TiSnZrS6 (P-31c)

This crystal was derived from HfSnPtS6 (P312; itself made from SnS2 by substitution) by rearranging the Sn and Hf atoms into a pattern of space group P-31c, then replacing Hf by Ti, then replacing Pt by Zr.

VASP relaxed the cell in r2SCAN+rVV10, with PBE PAW potentials (S, Ti_sv, Zr_sv, Sn_d), a 500 eV cutoff, Gaussian smearing of 0.1 eV. That geometry also served for the hybrid HSE06 (VASP). A copy was also relaxed with rev-vdW-DF2 (VASP).

Computing times, on virtual CPUs of a shared Intel Xeon server
Method | k-points | One run
r2SCAN+rVV10 (VASP) | 6×6×3 | 3.3 min on 16 CPUs
rev-vdW-DF2 (VASP) | 6×6×3 | 2.3 min on 16 CPUs
MS-PBEl (VASP) | 6×6×3 | 7.5 min on 4 CPUs
B3PW91 (VASP) | 4×4×2 | 19 min on 16 CPUs
HSE06 (VASP) | 4×4×2 | 25 min on 16 CPUs
One run is the wall time to compute the 18-atom cell from scratch, at fixed geometry with those k-points, plus any analysis of its bands, orbitals and charges, which differs between methods.

The formation energy's elemental references include the S8 molecule.

Method | Band gap (eV) | Formation energy (eV/atom) | Volume per atom (Å³) | Harmonic-mean electron mass (m_e)
r2SCAN+rVV10 | 0.58 | −1.275 | 21.94 | 0.747
HSE06 | 1.11 | n/a | n/a | n/a
rev-vdW-DF2 | 0.20 | −1.160 | 21.63 | n/a

In r2SCAN+rVV10 the gap is indirect; the valence edge is mainly S p; the conduction edge is mainly Ti d and Zr d. The hybrid B3PW91 in the program VASP disagrees on the band gap, giving 1.49 eV.

The crystal is trigonal (P-31c). Its primitive cell in extended XYZ format, in Å:
18
Lattice="6.2298 0 0 -3.1149 5.3952 0 0 0 11.7495" pbc="T T T"
S 5.242 1.709 1.438
S -0.988 1.865 7.313
S 0.988 1.865 4.436
S 0.988 1.709 10.311
S 2.119 3.668 1.438
S 1.984 3.59 7.313
S -1.984 3.59 4.436
S 4.111 3.668 10.311
S -1.131 5.379 1.438
S -0.996 5.301 7.313
S 0.996 5.301 4.436
S 1.131 5.379 10.311
Sn 0 3.585 0
Sn 3.115 5.384 5.875
Ti 0 3.585 5.875
Ti 3.115 5.384 0
Zr 3.115 1.787 0
Zr 3.115 1.787 5.875